Relaxed structures: CdZn2S3

In CdZn2S3, one Zn atom in 8 (site 1 of 2) was replaced by Ga, Sb or Hg. All runs used one cell of 24 atoms, in which the atoms and the lattice relaxed.

CdZn2S3 (R3m), relaxed in r2SCAN+D3(BJ):
{"group": "R3m", "cell": {"a": 3.886, "c": 29.014}, "sites": [["Cd", "3a", 0, 0, 0.9981], ["S", "3a", 0, 0, 0.4725], ["S", "3a", 0, 0, 0.7012], ["S", "3a", 0, 0, 0.9114], ["Zn", "3a", 0, 0, 0.5526], ["Zn", "3a", 0, 0, 0.7808]]}

Ga substituting for Zn (site 1 of 2) in CdZn2S3 (R3m), 1 in 8, spin-polarized, relaxed in r2SCAN:
{"group": "R3m", "cell": {"a": 7.881, "c": 29.154}, "sites": [["Cd", "3a", 0, 0, 0.0025], ["Cd", "9b", 0.1667, 0.3335, 0.335], ["Ga", "3a", 0, 0, 0.2166], ["S", "3a", 0, 0, 0.0897], ["S", "3a", 0, 0, 0.2988], ["S", "3a", 0, 0, 0.5281], ["S", "9b", 0.001, 0.5005, 0.0886], ["S", "9b", 0.0135, 0.5068, 0.527], ["S", "9b", 0.167, 0.3341, 0.6329], ["Zn", "3a", 0, 0, 0.4474], ["Zn", "9b", 0.0011, 0.5005, 0.2199], ["Zn", "9b", 0.0031, 0.5016, 0.4467]]}

Ga substituting for Zn (site 1 of 2) in CdZn2S3 (R3m), 1 in 8, spin-polarized, relaxed in PBEsol:
{"group": "R3m", "cell": {"a": 7.816, "c": 29.0}, "sites": [["Cd", "3a", 0, 0, 0.9977], ["Cd", "9b", 0.0007, 0.5004, 0.9981], ["Ga", "3a", 0, 0, 0.7824], ["S", "3a", 0, 0, 0.4722], ["S", "3a", 0, 0, 0.7007], ["S", "3a", 0, 0, 0.9107], ["S", "9b", 0.0006, 0.5003, 0.7005], ["S", "9b", 0.167, 0.3339, 0.2448], ["S", "9b", 0.1719, 0.3438, 0.8064], ["Zn", "3a", 0, 0, 0.553], ["Zn", "9b", 0.1676, 0.3352, 0.1134], ["Zn", "9b", 0.1681, 0.3361, 0.8869]]}

Ga substituting for Zn (site 1 of 2) in CdZn2S3 (R3m), 1 in 8, spin-polarized, relaxed in r2SCAN+D3(BJ):
{"group": "R3m", "cell": {"a": 7.835, "c": 29.021}, "sites": [["Cd", "3a", 0, 0, 0.9972], ["Cd", "9b", 0.1668, 0.3337, 0.3316], ["Ga", "3a", 0, 0, 0.7837], ["S", "3a", 0, 0, 0.4719], ["S", "3a", 0, 0, 0.7017], ["S", "3a", 0, 0, 0.9101], ["S", "9b", 0.0008, 0.5004, 0.7004], ["S", "9b", 0.1672, 0.3344, 0.2447], ["S", "9b", 0.1734, 0.3468, 0.8063], ["Zn", "3a", 0, 0, 0.5526], ["Zn", "9b", 0.1673, 0.3346, 0.1134], ["Zn", "9b", 0.1683, 0.3365, 0.8866]]}

Sb substituting for Zn (site 1 of 2) in CdZn2S3 (R3m), 1 in 8, spin-polarized, relaxed in r2SCAN:
{"group": "R3m", "cell": {"a": 7.958, "c": 29.538}, "sites": [["Cd", "3a", 0, 0, 0.9985], ["Cd", "9b", 0.0011, 0.5006, 0.9972], ["S", "3a", 0, 0, 0.4721], ["S", "3a", 0, 0, 0.6919], ["S", "3a", 0, 0, 0.9112], ["S", "9b", 0.1671, 0.3343, 0.2443], ["S", "9b", 0.1675, 0.3351, 0.0331], ["S", "9b", 0.1883, 0.3766, 0.8083], ["Sb", "3a", 0, 0, 0.7944], ["Zn", "3a", 0, 0, 0.5532], ["Zn", "9b", 0.1695, 0.3389, 0.1113], ["Zn", "9b", 0.1701, 0.3402, 0.8876]]}

Sb substituting for Zn (site 1 of 2) in CdZn2S3 (R3m), 1 in 8, spin-polarized, relaxed in PBEsol:
{"group": "R3m", "cell": {"a": 7.904, "c": 29.197}, "sites": [["Cd", "3a", 0, 0, 0.0028], ["Cd", "9b", 0.0021, 0.5011, 0.0024], ["S", "3a", 0, 0, 0.0907], ["S", "3a", 0, 0, 0.3032], ["S", "3a", 0, 0, 0.5283], ["S", "9b", 0.0011, 0.5006, 0.3012], ["S", "9b", 0.0021, 0.5011, 0.0886], ["S", "9b", 0.0452, 0.5226, 0.5252], ["Sb", "3a", 0, 0, 0.2054], ["Zn", "3a", 0, 0, 0.4469], ["Zn", "9b", 0.0067, 0.5034, 0.2226], ["Zn", "9b", 0.0079, 0.504, 0.4454]]}

Sb substituting for Zn (site 1 of 2) in CdZn2S3 (R3m), 1 in 8, spin-polarized, relaxed in r2SCAN+D3(BJ):
{"group": "R3m", "cell": {"a": 7.914, "c": 29.391}, "sites": [["Cd", "3a", 0, 0, 0.0017], ["Cd", "9b", 0.1671, 0.3342, 0.3363], ["S", "3a", 0, 0, 0.0889], ["S", "3a", 0, 0, 0.3073], ["S", "3a", 0, 0, 0.5279], ["S", "9b", 0.0011, 0.5006, 0.0891], ["S", "9b", 0.0018, 0.5009, 0.3003], ["S", "9b", 0.044, 0.522, 0.525], ["Sb", "3a", 0, 0, 0.2054], ["Zn", "3a", 0, 0, 0.4467], ["Zn", "9b", 0.0062, 0.5031, 0.222], ["Zn", "9b", 0.0065, 0.5033, 0.4457]]}

Hg substituting for Zn (site 1 of 2) in CdZn2S3 (R3m), 1 in 8, relaxed in r2SCAN:
{"group": "R3m", "cell": {"a": 7.884, "c": 29.329}, "sites": [["Cd", "3a", 0, 0, 0.0015], ["Cd", "9b", 0.1707, 0.3414, 0.3356], ["Hg", "3a", 0, 0, 0.2211], ["S", "3a", 0, 0, 0.0885], ["S", "3a", 0, 0, 0.3068], ["S", "3a", 0, 0, 0.5271], ["S", "9b", 0.0182, 0.5091, 0.5258], ["S", "9b", 0.1668, 0.3335, 0.4218], ["S", "9b", 0.167, 0.334, 0.6319], ["Zn", "3a", 0, 0, 0.4468], ["Zn", "9b", 0.0012, 0.5006, 0.219], ["Zn", "9b", 0.0018, 0.5009, 0.4465]]}

Hg substituting for Zn (site 1 of 2) in CdZn2S3 (R3m), 1 in 8, relaxed in PBEsol:
{"group": "R3m", "cell": {"a": 7.828, "c": 29.093}, "sites": [["Cd", "3a", 0, 0, 0.0016], ["Cd", "9b", 0.1705, 0.341, 0.3356], ["Hg", "3a", 0, 0, 0.2208], ["S", "3a", 0, 0, 0.0884], ["S", "3a", 0, 0, 0.3065], ["S", "3a", 0, 0, 0.5272], ["S", "9b", 0.018, 0.509, 0.5259], ["S", "9b", 0.1667, 0.3334, 0.4218], ["S", "9b", 0.167, 0.334, 0.6321], ["Zn", "3a", 0, 0, 0.4466], ["Zn", "9b", 0.0014, 0.5007, 0.2191], ["Zn", "9b", 0.0017, 0.5009, 0.4463]]}

Hg substituting for Zn (site 1 of 2) in CdZn2S3 (R3m), 1 in 8, relaxed in r2SCAN+D3(BJ):
{"group": "R3m", "cell": {"a": 7.838, "c": 29.205}, "sites": [["Cd", "3a", 0, 0, 0.0016], ["Cd", "9b", 0.1711, 0.3421, 0.3357], ["Hg", "3a", 0, 0, 0.2213], ["S", "3a", 0, 0, 0.0885], ["S", "3a", 0, 0, 0.3069], ["S", "3a", 0, 0, 0.527], ["S", "9b", 0.0181, 0.5091, 0.5258], ["S", "9b", 0.1668, 0.3336, 0.4219], ["S", "9b", 0.1671, 0.3342, 0.6317], ["Zn", "3a", 0, 0, 0.4467], ["Zn", "9b", 0.0014, 0.5007, 0.2189], ["Zn", "9b", 0.0016, 0.5008, 0.4465]]}
